Relaxed structures: V3Cr2Al2

One point defect at a time was put into V3Cr2Al2: Al-on-V antisite (next to 6 Al, 4 Cr and 4 V); Cr vacancy; Al-on-Cr antisite. The perfect cell has 28 atoms. Its lattice was held, and the atoms relaxed.

V3Cr2Al2 (R-3m), spin-polarized, relaxed in PBEsol:
{"group": "R-3m", "cell": {"a": 4.217, "c": 17.705}, "sites": [["Al", "6c", 0, 0, 0.4241], ["Cr", "6c", 0, 0, 0.2826], ["V", "3a", 0, 0, 0], ["V", "6c", 0, 0, 0.1502]]}

A neutral Al-on-V antisite (next to 6 Al, 4 Cr and 4 V) in V3Cr2Al2 (R-3m), 28-atom cell, spin-polarized, relaxed in PBEsol:
{"group": "R3m", "cell": {"a": 8.434, "c": 17.705}, "sites": [["Al", "3a", 0, 0, 0.075], ["Al", "3a", 0, 0, 0.6383], ["Al", "3a", 0, 0, 0.9237], ["Al", "9b", 0.0034, 0.5017, 0.0778], ["Al", "9b", 0.0079, 0.504, 0.924], ["Cr", "3a", 0, 0, 0.2151], ["Cr", "3a", 0, 0, 0.7811], ["Cr", "9b", 0.0014, 0.5007, 0.7831], ["Cr", "9b", 0.0036, 0.5018, 0.2195], ["V", "3a", 0, 0, 0.3488], ["V", "3a", 0, 0, 0.4952], ["V", "9b", 0.0014, 0.5007, 0.6509], ["V", "9b", 0.0018, 0.5009, 0.4999], ["V", "9b", 0.1673, 0.3346, 0.6856]]}

A neutral Cr vacancy in V3Cr2Al2 (R-3m), 28-atom cell, spin-polarized, relaxed in PBEsol:
{"group": "R3m", "cell": {"a": 8.434, "c": 17.705}, "sites": [["Al", "3a", 0, 0, 0.0733], ["Al", "3a", 0, 0, 0.9112], ["Al", "9b", 0.002, 0.501, 0.9261], ["Al", "9b", 0.1743, 0.3485, 0.412], ["Cr", "3a", 0, 0, 0.2168], ["Cr", "9b", 0.0091, 0.5045, 0.2198], ["Cr", "9b", 0.1676, 0.3352, 0.1157], ["V", "3a", 0, 0, 0.3526], ["V", "3a", 0, 0, 0.5004], ["V", "3a", 0, 0, 0.6525], ["V", "9b", 0.0032, 0.5016, 0.6485], ["V", "9b", 0.1681, 0.3362, 0.6812], ["V", "9b", 0.1708, 0.3417, 0.8335]]}

A neutral Al-on-Cr antisite in V3Cr2Al2 (R-3m), 28-atom cell, spin-polarized, relaxed in PBEsol:
{"group": "R3m", "cell": {"a": 8.434, "c": 17.705}, "sites": [["Al", "3a", 0, 0, 0.0763], ["Al", "3a", 0, 0, 0.7861], ["Al", "3a", 0, 0, 0.9289], ["Al", "9b", 0.0009, 0.5005, 0.924], ["Al", "9b", 0.0064, 0.5032, 0.0748], ["Cr", "3a", 0, 0, 0.2172], ["Cr", "9b", 0.0011, 0.5006, 0.7828], ["Cr", "9b", 0.1671, 0.3342, 0.5508], ["V", "3a", 0, 0, 0.3504], ["V", "3a", 0, 0, 0.4985], ["V", "3a", 0, 0, 0.6417], ["V", "9b", 0.002, 0.501, 0.3489], ["V", "9b", 0.1669, 0.3338, 0.9836], ["V", "9b", 0.1735, 0.3471, 0.8354]]}
